Orthorhombic Sr3ZnIn from first principles

The starting structure is a calculated one from the Alexandria database (agm005816670).

How was it computed?
r2SCAN: meta-GGA DFT (our DFT code), gave the structure
HSE06: hybrid DFT (our DFT code), at the r2SCAN geometry
PBEsol: plane-wave DFT (our DFT code), relaxed for itself

Computing times, on virtual CPUs of a shared Intel Xeon server
Method | k-points | One run
r2SCAN (our DFT code) | 6×6×6 | 4.4 min on 4 CPUs
r2SCAN (VASP) | 6×6×6 | not given
PBEsol (our DFT code) | 6×6×6 | 85 s on 2 CPUs
r2SCAN+D3(BJ)-ATM+SOC (our DFT code) | 6×6×6 | 9.9 min on 4 CPUs
HSE06 (our DFT code) | 6×6×6 | 8.5 min on 12 CPUs
One run is the wall time to compute the 10-atom cell from scratch, at fixed geometry with those k-points, plus any analysis of its bands, orbitals and charges, which differs between methods.

HSE06 tends to make a metal's bands too wide and its moments too large, so a GGA is often nearer to measurement. The density of states is a broadened average over interpolated bands, and can be 20% or more from the value at the Fermi level itself.

Where are the atoms?
The crystal is orthorhombic (Cmcm). Its primitive cell in JSON:
{"lattice_angstrom": [[0.0, 0.0, -5.719], [-5.7241, 0.0, 0.0], [-2.8621, 11.1092, 0.0]], "species": ["Zn", "Zn", "Sr", "Sr", "Sr", "Sr", "Sr", "Sr", "In", "In"], "fractional": [[0.75, 0.3398, 0.3205], [0.25, 0.6602, 0.6795], [0.75, 0.9239, 0.1523], [0.25, 0.0761, 0.8477], [0.75, 0.7507, 0.4986], [0.25, 0.2493, 0.5014], [0.75, 0.5776, 0.8447], [0.25, 0.4224, 0.1553], [0.75, 0.1601, 0.6798], [0.25, 0.8399, 0.3202]]}

What does the calculation predict?
Property | Method and value
Formation energy (eV/atom) | r2SCAN gives −0.309, PBEsol gives −0.256
Volume per atom (Å³) | r2SCAN gives 36.37, PBEsol gives 34.45
Bulk modulus (GPa) | PBEsol gives 23
Density of states at E_F (states/eV per atom) | r2SCAN gives 0.62, HSE06 gives 0.55, PBEsol gives 0.63
Shear modulus (GPa) | PBEsol gives 16
Debye temperature from elasticity (K) | PBEsol gives 197

It has no band gap in r2SCAN, and the states at the Fermi level are mainly In p and Sr d. It has none in HSE06 either.

What is known of its stability?
At 0 K, PBEsol finds no imaginary vibration at the zone centre.